Computed properties of FeNi6Sb (P4/mmm)

The starting structure is that of Ni3Fe (Pm-3m), with 1/2 of the Fe replaced by Sb in one ordered arrangement.

The geometry is from PBEsol (VASP, 450 eV cutoff) under symmetry constraints. Single-point runs followed with r2SCAN (VASP). Values from the machine-learned potential PET-OMat-S follow a separate relaxation.

Computing times, on virtual CPUs of a shared Intel Xeon server
Method | k-points | One run
PBEsol (VASP) | 10×10×5 | 2.9 min on 2 CPUs
r2SCAN (VASP) | 10×10×5 | 6.8 min on 4 CPUs
PET-OMat-S | n/a | under 1 s on 1 CPU
One run is the wall time to compute the 8-atom cell from scratch, at fixed geometry with those k-points, plus any analysis of its bands, orbitals and charges, which differs between methods.

The density of states is a broadened average over interpolated bands, and can be 20% or more from the value at the Fermi level itself. Bulk FeNi6Sb was computed with parallel spins. At its relaxed geometry under PBEsol, one antiparallel start ends within 15 meV per magnetic atom, so the true order is left open.

Property | PBEsol | PET-OMat-S | r2SCAN
Formation energy (eV/atom) | −0.116 | −0.092 | n/a
Spin moment per atom (μB) | 0.65 | n/a | 0.74
Volume per atom (Å³) | 11.55 | 11.98 | n/a
Bulk modulus (GPa) | n/a | 177 | n/a
Density of states at E_F (states/eV per atom) | 0.74 | n/a | 0.67

It has no band gap in PBEsol, and the states at the Fermi level are mainly Ni d.

At 0 K, PET-OMat-S finds no imaginary vibration in a supercell of 32 atoms.

The crystal is tetragonal (P4/mmm). Its primitive cell in POSCAR format:
FeNi6Sb
1.0
3.6081 0 0
0 3.6081 0
0 0 7.098
Fe Ni Sb
1 6 1
Direct
0 0 0.5
0.5 0.5 0
0.5 0 0.2661
0 0.5 0.2661
0.5 0.5 0.5
0.5 0 0.7339
0 0.5 0.7339
0 0 0